Relaxed structures: MgGa2SnN4

One point defect at a time was put into MgGa2SnN4: Mg vacancy; O interstitial. The perfect cell has 32 atoms. Its lattice was held, and the atoms relaxed.

MgGa2SnN4 (Pm), relaxed in HSE06:
{"group": "Pm", "cell": {"a": 5.333, "b": 3.292, "c": 5.729, "beta": 90.04}, "sites": [["Ga", "1a", 0.508, 0, 0.6571], ["Ga", "1b", 0.4976, 0.5, 0.1776], ["Mg", "1b", 0.0006, 0.5, 0.504], ["N", "1a", 0.3884, 0, 0.0021], ["N", "1a", 0.8682, 0, 0.6662], ["N", "1b", 0.392, 0.5, 0.5005], ["N", "1b", 0.8659, 0.5, 0.1671], ["Sn", "1a", 0.996, 0, 0.992]]}

A neutral Mg vacancy in MgGa2SnN4 (Pm), 32-atom cell, spin-polarized, relaxed in HSE06:
31
Lattice="-5.3313 0 5.7274 5.3348 0 5.7307 -5.333 6.5848 -0.0016" pbc="T T T"
Sn -0.019 0.019 0.053
N -0.745 0.008 1.903
Ga -2.654 3.25 1.98
N -3.301 1.646 2.875
N -3.241 4.925 2.861
Mg -5.315 4.987 2.871
Ga -2.642 1.646 4.697
Ga -8.009 4.925 4.712
Ga -2.676 4.952 4.713
N -0.741 1.646 4.812
Ga 2.646 1.646 4.771
N -6.051 4.923 4.783
N -0.718 4.954 4.785
Sn -0.038 0.017 5.745
N 2.057 0.006 5.715
N -3.267 3.306 5.713
Sn -0.038 3.275 5.745
N 2.057 3.286 5.715
N -8.6 6.571 5.712
Sn -5.35 3.273 5.78
N -6.077 3.284 7.631
N -0.689 3.345 7.643
Ga -2.602 3.372 7.639
Ga -7.935 6.505 7.638
N -6.022 6.532 7.641
Ga 2.681 0.042 7.711
N -2.992 1.646 8.56
Mg -0.036 1.646 8.558
Mg -5.313 4.89 8.6
N -3.24 4.952 8.59
N -0.725 1.646 10.497

A neutral Mg vacancy in MgGa2SnN4 (Pm), 32-atom cell, spin-polarized, relaxed in PBEsol:
31
Lattice="-5.3486 0 5.7313 5.3506 0 5.7333 -5.3496 6.5857 -0.001" pbc="T T T"
Sn -0.014 0.017 0.074
N -6.107 6.564 1.927
Ga -2.665 3.256 1.975
N -3.317 1.646 2.87
N -3.247 4.929 2.864
Mg -5.318 4.975 2.883
Ga -2.66 1.646 4.698
Ga 2.652 1.646 4.742
Ga -8.034 4.926 4.72
Ga -2.684 4.952 4.721
N -0.748 1.646 4.76
N -6.077 4.917 4.781
N -0.727 4.961 4.782
Sn -0.036 0.024 5.733
N 2.071 0.008 5.718
N -3.267 3.304 5.719
Sn -0.036 3.269 5.733
N 2.071 3.285 5.718
N -8.616 6.575 5.718
Sn -5.362 3.275 5.805
N -0.693 3.347 7.641
N -6.043 6.532 7.641
Ga 2.685 0.037 7.708
N -6.106 3.315 7.659
Ga -2.618 3.346 7.657
Ga -7.968 6.532 7.656
N -3.009 1.646 8.559
Mg -0.048 1.646 8.57
Mg -5.316 4.904 8.616
N -3.246 4.95 8.596
N -0.727 1.646 10.511

A neutral Mg vacancy in MgGa2SnN4 (Pm), 32-atom cell, spin-polarized, relaxed in r2SCAN:
31
Lattice="-5.3447 0 5.7298 5.3476 0 5.7326 -5.3462 6.5892 -0.0014" pbc="T T T"
Sn -0.016 0.019 0.063
N -6.098 6.582 1.915
Ga -2.658 3.254 1.981
N -3.312 1.647 2.872
N -3.251 4.929 2.862
Mg -5.324 4.983 2.876
Ga -2.65 1.647 4.696
Ga -8.027 4.928 4.714
Ga -2.681 4.956 4.715
N -0.745 1.647 4.786
Ga 2.653 1.647 4.764
N -6.072 4.923 4.78
N -0.725 4.96 4.782
Sn -0.037 0.02 5.74
N 2.068 0.007 5.718
N -3.268 3.307 5.715
Sn -0.037 3.274 5.74
N 2.067 3.288 5.718
N -8.614 6.576 5.714
Sn -5.361 3.276 5.792
N -6.097 3.302 7.647
N -0.694 3.345 7.647
Ga -2.611 3.368 7.646
Ga -7.957 6.516 7.645
N -6.041 6.539 7.646
Ga 2.69 0.04 7.713
N -3.004 1.647 8.561
Mg -0.037 1.647 8.564
Mg -5.323 4.9 8.608
N -3.25 4.955 8.593
N -0.73 1.647 10.5

A neutral O interstitial in MgGa2SnN4 (Pm), 32-atom cell, relaxed in HSE06:
33
Lattice="-5.3313 0 5.7274 5.3348 0 5.7307 -5.333 6.5848 -0.0016" pbc="T T T"
Sn -5.368 6.578 0.09
N -0.776 0.005 1.923
Ga -2.533 3.184 1.907
N -2.848 4.906 2.735
Mg 0.021 1.585 2.861
N -3.245 1.653 2.884
Mg -5.827 4.906 2.91
O -4.048 4.906 3.577
Ga -2.67 1.626 4.721
Ga 2.663 1.601 4.723
N -0.714 1.611 4.775
Ga -8.118 4.906 4.798
N -0.681 4.906 4.833
N -6.211 4.906 4.91
Ga -2.639 4.906 4.871
N -3.29 0.014 5.731
N 2.043 3.213 5.732
Sn -5.332 3.273 5.741
Sn -5.332 6.539 5.741
N -3.244 3.239 5.768
Sn -0.033 3.234 5.821
N -3.244 6.574 5.768
Ga -2.531 0.043 7.636
N -0.621 0.006 7.627
N -5.954 3.222 7.626
Ga 2.643 0.007 7.717
Ga -2.69 3.22 7.715
N -0.774 3.223 7.652
N -3.243 1.574 8.613
Mg 0.023 1.642 8.59
Mg -5.372 4.906 8.588
N -3.229 4.906 8.631
N -0.712 1.616 10.504

A neutral O interstitial in MgGa2SnN4 (Pm), 32-atom cell, relaxed in PBEsol:
33
Lattice="-5.3486 0 5.7313 5.3506 0 5.7333 -5.3496 6.5857 -0.001" pbc="T T T"
Sn -5.381 6.58 0.093
N -0.786 0.013 1.928
Ga -2.538 3.187 1.911
N -2.863 4.907 2.761
Mg 0.028 1.587 2.862
N -3.256 1.656 2.886
Mg -5.873 4.907 2.907
O -4.093 4.907 3.589
Ga -2.677 1.627 4.725
Ga 2.673 1.601 4.726
N -0.723 1.612 4.766
Ga -8.151 4.907 4.806
N -0.679 4.907 4.822
N -6.246 4.907 4.907
Ga -2.64 4.907 4.87
N -3.291 0.016 5.739
N 2.058 3.212 5.74
Sn -5.346 3.276 5.741
Sn -5.346 6.537 5.741
N -3.246 3.239 5.772
Sn -0.03 3.233 5.826
N -3.246 6.575 5.772
Ga -2.537 0.041 7.643
N -0.625 0 7.637
N -5.975 3.228 7.636
Ga 2.649 0.013 7.716
Ga -2.7 3.215 7.715
N -0.785 3.215 7.66
N -3.255 1.572 8.619
Mg 0.029 1.641 8.594
Mg -5.367 4.907 8.592
N -3.232 4.907 8.634
N -0.722 1.616 10.498

A neutral O interstitial in MgGa2SnN4 (Pm), 32-atom cell, relaxed in r2SCAN:
33
Lattice="-5.3447 0 5.7298 5.3476 0 5.7326 -5.3462 6.5892 -0.0014" pbc="T T T"
Sn -5.38 6.582 0.093
N -0.782 0.008 1.93
Ga -2.538 3.184 1.907
N -2.846 4.909 2.738
Mg 0.024 1.587 2.863
N -3.256 1.655 2.885
Mg -5.85 4.909 2.912
O -4.075 4.909 3.587
Ga -2.675 1.628 4.722
Ga 2.671 1.601 4.723
N -0.721 1.613 4.769
Ga -8.142 4.909 4.801
N -0.684 4.909 4.827
N -6.237 4.909 4.909
Ga -2.643 4.909 4.866
N -3.292 0.016 5.734
N 2.054 3.214 5.735
Sn -5.343 3.277 5.742
Sn -5.343 6.542 5.742
N -3.245 3.241 5.771
Sn -0.032 3.237 5.826
N -3.245 6.578 5.771
Ga -2.536 0.046 7.639
N -0.625 0.005 7.635
N -5.971 3.225 7.634
Ga 2.65 0.008 7.719
Ga -2.696 3.221 7.717
N -0.78 3.222 7.662
N -3.254 1.574 8.616
Mg 0.025 1.643 8.594
Mg -5.379 4.909 8.591
N -3.238 4.909 8.633
N -0.719 1.616 10.501
